Relaxed structures: Pb2SSe

Films of Pb2SSe were cut with (001), (110) or (101) faces. Each has the bulk's composition, and bare surfaces. Indices refer to the conventional cell of the ordered crystal (I41/amd). On the cubic axes of the simpler crystal in which S and Se aren't told apart, (001) is of the type {100}, (110) is of the type {110} and (101) is of the type {210}. The in-plane lattice was held at the bulk's, and all atoms relaxed.

Pb2SSe (I41/amd), relaxed in HSE06:
{"group": "I4_1/amd", "origin": 2, "cell": {"a": 6.075, "c": 12.138}, "sites": [["Pb", "8e", 0, 0.25, 0.1189], ["S", "4a", 0, 0.25, 0.875], ["Se", "4b", 0, 0.25, 0.375]]}

Pb2SSe (I41/amd), relaxed in r2SCAN+rVV10:
{"group": "I4_1/amd", "origin": 2, "cell": {"a": 6.046, "c": 12.082}, "sites": [["Pb", "8e", 0, 0.25, 0.1191], ["S", "4a", 0, 0.25, 0.875], ["Se", "4b", 0, 0.25, 0.375]]}

The (001) surface of Pb2SSe (I41/amd), 9.0 Å film, relaxed in HSE06:
12
Lattice="6.0753 0 0 0 6.0753 0 0 0 19.1465" pbc="T T F"
Se 4.556 0 6.503
Pb 1.519 0 6.609
S 1.519 3.038 6.721
Pb 4.556 3.038 6.728
Pb 1.519 3.038 9.529
Se 1.519 0 9.573
Pb 4.556 0 9.617
S 4.556 3.038 9.573
S 4.556 0 12.425
Pb 4.556 3.038 12.419
Pb 1.519 0 12.537
Se 1.519 3.038 12.644

The (001) surface of Pb2SSe (I41/amd), 9.0 Å film, relaxed in PBEsol:
12
Lattice="6.0069 0 0 0 6.0069 0 0 0 19.1465" pbc="T T F"
Se 4.505 0 6.535
Pb 1.502 0 6.633
S 1.502 3.003 6.734
Pb 4.505 3.003 6.752
Pb 1.502 3.003 9.542
Se 1.502 0 9.573
Pb 4.505 0 9.604
S 4.505 3.003 9.573
S 4.505 0 12.412
Pb 4.505 3.003 12.395
Pb 1.502 0 12.513
Se 1.502 3.003 12.611

The (001) surface of Pb2SSe (I41/amd), 9.0 Å film, relaxed in r2SCAN:
12
Lattice="6.0808 0 0 0 6.0808 0 0 0 19.1465" pbc="T T F"
Se 4.561 0 6.506
Pb 1.52 0 6.604
S 1.52 3.04 6.716
Pb 4.561 3.04 6.723
Pb 1.52 3.04 9.533
Se 1.52 0 9.573
Pb 4.561 0 9.614
S 4.561 3.04 9.573
S 4.561 0 12.43
Pb 4.561 3.04 12.424
Pb 1.52 0 12.542
Se 1.52 3.04 12.641

The (001) surface of Pb2SSe (I41/amd), 9.0 Å film, relaxed in r2SCAN+rVV10:
12
Lattice="6.0456 0 0 0 6.0456 0 0 0 19.1465" pbc="T T F"
Se 4.534 0 6.523
Pb 1.511 0 6.613
S 1.511 3.023 6.725
Pb 4.534 3.023 6.731
Pb 1.511 3.023 9.538
Se 1.511 0 9.573
Pb 4.534 0 9.609
S 4.534 3.023 9.573
S 4.534 0 12.421
Pb 4.534 3.023 12.416
Pb 1.511 0 12.534
Se 1.511 3.023 12.624

The (110) surface of Pb2SSe (I41/amd), 8.5 Å film, relaxed in HSE06:
16
Lattice="7.4354 0.0017 0 -2.473 7.0121 0 0 0 19.3717" pbc="T T F"
Pb 4.273 3.52 6.428
Pb -0.547 7 6.428
Se -0.618 1.753 6.471
S 1.863 5.26 6.716
S 3.099 1.754 8.133
Se -1.855 5.259 8.269
Pb 5.536 0.037 8.38
Pb 0.663 3.471 8.38
Pb 1.819 0.036 10.991
Pb 4.38 3.472 10.991
Se 1.863 5.26 11.103
S -0.618 1.753 11.238
S -1.855 5.259 12.656
Se 3.099 1.754 12.901
Pb 0.555 3.519 12.944
Pb 3.171 7 12.944

The (110) surface of Pb2SSe (I41/amd), 8.5 Å film, relaxed in PBEsol:
16
Lattice="7.3539 0.0001 0 -2.4474 6.9347 0 0 0 19.3717" pbc="T T F"
Se -0.612 1.734 6.515
Pb 4.209 3.471 6.542
Pb -0.526 6.932 6.542
S 1.841 5.201 6.766
S 3.065 1.734 8.305
Se -1.836 5.201 8.379
Pb 5.489 0.044 8.455
Pb 0.642 3.423 8.455
Pb 1.812 0.044 10.916
Pb 4.318 3.423 10.916
Se 1.841 5.201 10.992
S -0.612 1.734 11.067
S -1.836 5.201 12.606
Pb 0.532 3.47 12.829
Pb 3.151 6.932 12.829
Se 3.065 1.734 12.857

The (110) surface of Pb2SSe (I41/amd), 8.5 Å film, relaxed in r2SCAN+rVV10:
16
Lattice="7.4003 0.0008 0 -2.4622 6.9787 0 0 0 19.3717" pbc="T T F"
Se -0.616 1.745 6.522
Pb 4.237 3.503 6.459
Pb -0.53 6.966 6.459
S 1.854 5.234 6.788
S 3.085 1.745 8.2
Se -1.847 5.234 8.299
Pb 5.522 0.049 8.46
Pb 0.647 3.441 8.46
Pb 1.822 0.049 10.912
Pb 4.347 3.441 10.912
Se 1.854 5.234 11.073
S -0.616 1.745 11.172
S -1.847 5.234 12.584
Se 3.085 1.745 12.85
Pb 0.537 3.503 12.913
Pb 3.17 6.966 12.913

The (101) surface of Pb2SSe (I41/amd), 10.7 Å film, relaxed in HSE06:
16
Lattice="7.4354 -0.0011 0 -2.4812 5.5455 0 0 0 22.4018" pbc="T T F"
Se 3.092 1.383 6.464
Pb 1.951 4.201 6.655
Pb 5.416 2.423 7.793
S 4.143 5.182 7.916
Pb 1.868 0.836 8.959
S 0.731 3.655 9.024
Se 4.333 1.939 10.366
Pb 3.028 4.683 10.431
Se 0.616 0.276 12.036
Pb -0.56 3.077 11.971
Pb 3.081 1.378 13.443
S 1.737 4.105 13.377
S 5.76 2.577 14.486
Pb 4.488 5.336 14.609
Pb 0.517 3.559 15.747
Se 1.857 0.831 15.938

The (101) surface of Pb2SSe (I41/amd), 10.7 Å film, relaxed in PBEsol:
16
Lattice="7.3539 -0.0001 0 -2.4532 5.4831 0 0 0 22.4018" pbc="T T F"
Se 3.054 1.366 6.508
Pb 1.93 4.154 6.743
Pb 5.378 2.406 7.856
S 4.138 5.142 7.973
Pb 1.804 0.807 9.003
S 0.67 3.59 9.102
Se 4.286 1.918 10.434
Pb 3.001 4.633 10.517
Pb -0.559 3.04 11.885
Se 0.609 0.272 11.968
S 1.772 4.083 13.3
Pb 3.091 1.383 13.399
S 5.658 2.531 14.429
Pb 4.417 5.267 14.546
Pb 0.512 3.519 15.659
Se 1.841 0.824 15.894

The (101) surface of Pb2SSe (I41/amd), 10.7 Å film, relaxed in r2SCAN:
16
Lattice="7.4431 -0.0007 0 -2.4835 5.5506 0 0 0 22.4018" pbc="T T F"
Se 3.076 1.376 6.477
Pb 1.94 4.199 6.667
Pb 5.429 2.429 7.778
S 4.151 5.188 7.914
Pb 1.845 0.826 8.973
S 0.714 3.651 9.045
Se 4.35 1.946 10.361
Pb 3.036 4.689 10.455
Pb -0.565 3.078 11.947
Se 0.604 0.27 12.041
Pb 3.109 1.391 13.429
S 1.756 4.117 13.357
S 5.763 2.578 14.487
Pb 4.485 5.338 14.624
Pb 0.531 3.568 15.735
Se 1.878 0.84 15.925

The (101) surface of Pb2SSe (I41/amd), 10.7 Å film, relaxed in r2SCAN+rVV10:
16
Lattice="7.4003 -0.0005 0 -2.4691 5.5184 0 0 0 22.4018" pbc="T T F"
Se 3.039 1.36 6.512
Pb 1.911 4.166 6.703
Pb 5.405 2.418 7.783
S 4.131 5.16 7.927
Pb 1.81 0.81 9.007
S 0.687 3.619 9.085
Se 4.332 1.938 10.368
Pb 3.022 4.664 10.484
Pb -0.565 3.059 11.918
Se 0.594 0.266 12.033
S 1.77 4.104 13.317
Pb 3.116 1.394 13.395
S 5.726 2.562 14.474
Pb 4.452 5.303 14.618
Pb 0.546 3.556 15.699
Se 1.887 0.844 15.89
